Relaxed structures: NbS

In NbS, one S atom in 18 was replaced by B or F. All runs used one cell of 36 atoms, in which the atoms and the lattice relaxed.

NbS (P-3m1), relaxed in r2SCAN+rVV10:
{"group": "P-3m1", "cell": {"a": 3.286, "c": 6.626}, "sites": [["Nb", "1a", 0, 0, 0], ["Nb", "1b", 0, 0, 0.5], ["S", "2d", "1/3", "2/3", 0.7499]]}

B substituting for S in NbS (P-3m1), 1 in 18, relaxed in r2SCAN:
{"group": "R3m", "cell": {"a": 9.867, "c": 19.8}, "sites": [["B", "3a", 0, 0, 0.9719], ["Nb", "9b", 0.1047, 0.2094, 0.0525], ["Nb", "9b", 0.1051, 0.2101, 0.8925], ["Nb", "9b", 0.1095, 0.5547, 0.8893], ["Nb", "9b", 0.1097, 0.2195, 0.5553], ["Nb", "9b", 0.1098, 0.5549, 0.055], ["Nb", "9b", 0.111, 0.222, 0.7223], ["S", "3a", 0, 0, 0.3055], ["S", "3a", 0, 0, 0.6393], ["S", "9b", 0.2211, 0.4421, 0.1373], ["S", "9b", 0.2215, 0.1107, 0.8063], ["S", "9b", 0.2217, 0.4434, 0.8063], ["S", "18c", 0.0025, 0.3346, 0.6388]]}

B substituting for S in NbS (P-3m1), 1 in 18, relaxed in PBEsol:
{"group": "R3m", "cell": {"a": 9.729, "c": 19.737}, "sites": [["B", "3a", 0, 0, 0.9719], ["Nb", "9b", 0.1062, 0.2125, 0.053], ["Nb", "9b", 0.1067, 0.2134, 0.8919], ["Nb", "9b", 0.1101, 0.555, 0.0551], ["Nb", "9b", 0.1103, 0.5551, 0.8893], ["Nb", "9b", 0.1103, 0.2205, 0.5551], ["Nb", "9b", 0.1109, 0.2217, 0.7224], ["S", "3a", 0, 0, 0.3057], ["S", "3a", 0, 0, 0.6391], ["S", "9b", 0.2211, 0.4421, 0.1376], ["S", "9b", 0.2212, 0.1106, 0.8063], ["S", "9b", 0.2218, 0.4436, 0.8061], ["S", "18c", 0.0025, 0.3346, 0.6389]]}

B substituting for S in NbS (P-3m1), 1 in 18, relaxed in r2SCAN+rVV10:
{"group": "R3m", "cell": {"a": 9.834, "c": 19.784}, "sites": [["B", "3a", 0, 0, 0.9719], ["Nb", "9b", 0.1048, 0.2097, 0.0526], ["Nb", "9b", 0.1053, 0.2105, 0.8923], ["Nb", "9b", 0.1088, 0.5544, 0.8893], ["Nb", "9b", 0.1098, 0.2196, 0.5553], ["Nb", "9b", 0.1102, 0.5551, 0.055], ["Nb", "9b", 0.111, 0.2219, 0.7223], ["S", "3a", 0, 0, 0.3053], ["S", "3a", 0, 0, 0.6394], ["S", "9b", 0.2211, 0.4421, 0.1373], ["S", "9b", 0.2216, 0.1108, 0.8062], ["S", "9b", 0.2217, 0.4434, 0.8064], ["S", "18c", 0.0025, 0.3346, 0.6389]]}

B substituting for S in NbS (P-3m1), 1 in 18, relaxed in HSE06:
{"group": "R3m", "cell": {"a": 9.771, "c": 19.715}, "sites": [["B", "3a", 0, 0, 0.9717], ["Nb", "9b", 0.1055, 0.2111, 0.0528], ["Nb", "9b", 0.106, 0.212, 0.8919], ["Nb", "9b", 0.109, 0.5545, 0.8893], ["Nb", "9b", 0.1097, 0.5548, 0.0549], ["Nb", "9b", 0.1098, 0.2196, 0.5553], ["Nb", "9b", 0.111, 0.5555, 0.389], ["S", "3a", 0, 0, 0.3055], ["S", "3a", 0, 0, 0.6394], ["S", "9b", 0.2211, 0.4421, 0.1374], ["S", "9b", 0.2214, 0.1107, 0.8063], ["S", "9b", 0.2218, 0.4436, 0.8064], ["S", "18c", 0.0027, 0.3347, 0.6389]]}
